Relaxed structures: In3As2Sb

One point defect at a time was put into In3As2Sb: Sb-on-In antisite (site 1 of 6); As vacancy (site 4 of 4). The perfect cell has 24 atoms. Its lattice was held, and the atoms relaxed.

A neutral Sb-on-In antisite (site 1 of 6) in In3As2Sb (Pm), 24-atom cell, relaxed in PBE:
24
Lattice="0 -8.9695 0 -7.7627 -4.4847 0.012 0.017 4.4847 -10.9677" pbc="T T T"
In -4.003 -6.682 -10.922
In -4.003 -2.288 -10.922
In -7.63 -4.485 -10.769
Sb -7.589 0 -10.847
As -3.924 -6.73 -8.257
As -3.924 -2.24 -8.257
As -7.733 -8.969 -8.087
As -7.731 -4.485 -8.108
In -2.624 -4.485 -7.49
In -2.607 0 -7.49
In -6.446 -6.715 -7.258
In -6.446 -2.255 -7.258
Sb -2.578 -4.485 -4.654
As -6.411 -6.72 -4.557
As -6.411 -2.249 -4.557
Sb -2.62 0 -4.64
In -1.168 -6.739 -3.74
In -1.168 -2.231 -3.74
In -5.274 -8.969 -3.606
In -5.226 -4.485 -3.625
As -5.225 -8.969 -0.909
Sb -1.334 -6.675 -0.891
As -5.046 -4.485 -0.935
Sb -1.334 -2.295 -0.891

A neutral As vacancy (site 4 of 4) in In3As2Sb (Pm), 24-atom cell, relaxed in PBE:
23
Lattice="0 -8.9695 0 -7.7627 -4.4847 0.012 0.017 4.4847 -10.9677" pbc="T T T"
In -7.494 -4.523 -10.898
In -7.494 0.038 -10.898
In -3.647 -6.727 -10.336
As -3.9 -2.242 -8.298
As -7.736 -9.017 -8.191
As -7.736 -4.438 -8.191
In -2.724 -4.675 -7.797
In -2.724 0.191 -7.797
In -6.389 -2.242 -7.249
In -6.979 -6.727 -7.025
Sb -2.656 -4.543 -4.833
Sb -2.656 0.058 -4.833
As -6.451 -2.242 -4.537
As -6.461 -6.727 -4.393
In -1.319 -2.242 -3.767
In -1.224 -6.727 -3.705
In -5.206 -9.032 -3.535
In -5.206 -4.423 -3.535
Sb -1.301 -6.727 -0.863
Sb -1.19 -2.242 -0.87
As -5.007 -9.122 -0.803
As -5.007 -4.332 -0.803
In -4.053 -6.727 -0.004
